Relaxed structures: SnSi6C3

Hydrostatic pressure was applied to SnSi6C3. The atoms and the lattice relaxed at each pressure.

SnSi6C3 (Cm), unstable to distortion according to a learned potential, relaxed in PBEsol:
{"group": "Cm", "cell": {"a": 12.656, "b": 2.856, "c": 9.06, "beta": 123.42}, "sites": [["C", "2a", 0.1117, 0.5, 0.9508], ["C", "2a", 0.1818, 0, 0.0507], ["C", "2a", 0.309, 0.5, 0.4318], ["Si", "2a", 0.1444, 0.5, 0.7577], ["Si", "2a", 0.2249, 0, 0.2866], ["Si", "2a", 0.2778, 0.5, 0.6174], ["Si", "2a", 0.3204, 0, 0.9992], ["Si", "2a", 0.4331, 0, 0.8558], ["Si", "2a", 0.4818, 0.5, 0.526], ["Sn", "2a", 0.0152, 0, 0.2741]]}

SnSi6C3 (Cm), at 3 GPa, relaxed in PBEsol:
{"group": "Cm", "cell": {"a": 12.567, "b": 2.831, "c": 8.997, "beta": 123.36}, "sites": [["C", "2a", 0.1913, 0, 0.5678], ["C", "2a", 0.318, 0.5, 0.9498], ["C", "2a", 0.388, 0, 0.0497], ["Si", "2a", 0.0184, 0, 0.4734], ["Si", "2a", 0.0668, 0.5, 0.1441], ["Si", "2a", 0.1788, 0.5, 0.0001], ["Si", "2a", 0.2236, 0, 0.3829], ["Si", "2a", 0.2757, 0.5, 0.7141], ["Si", "2a", 0.3549, 0, 0.2431], ["Sn", "2a", 0.4846, 0.5, 0.725]]}

SnSi6C3 (Cm), at 6 GPa, relaxed in PBEsol:
{"group": "Cm", "cell": {"a": 12.489, "b": 2.809, "c": 8.942, "beta": 123.33}, "sites": [["C", "2a", 0.1916, 0, 0.5674], ["C", "2a", 0.3177, 0.5, 0.9502], ["C", "2a", 0.3877, 0, 0.0502], ["Si", "2a", 0.0186, 0, 0.4728], ["Si", "2a", 0.0667, 0.5, 0.144], ["Si", "2a", 0.1781, 0.5, 0.9994], ["Si", "2a", 0.2248, 0, 0.3833], ["Si", "2a", 0.2761, 0.5, 0.7148], ["Si", "2a", 0.3544, 0, 0.2437], ["Sn", "2a", 0.4843, 0.5, 0.7242]]}

SnSi6C3 (Cm), at 9 GPa, relaxed in PBEsol:
{"group": "Cm", "cell": {"a": 12.419, "b": 2.789, "c": 8.892, "beta": 123.32}, "sites": [["C", "2a", 0.1125, 0.5, 0.9494], ["C", "2a", 0.1825, 0, 0.0495], ["C", "2a", 0.3081, 0.5, 0.433], ["Si", "2a", 0.1461, 0.5, 0.7559], ["Si", "2a", 0.2235, 0, 0.2846], ["Si", "2a", 0.2742, 0.5, 0.6162], ["Si", "2a", 0.3226, 0, 0.0012], ["Si", "2a", 0.4334, 0, 0.8559], ["Si", "2a", 0.4813, 0.5, 0.5277], ["Sn", "2a", 0.0159, 0, 0.2766]]}
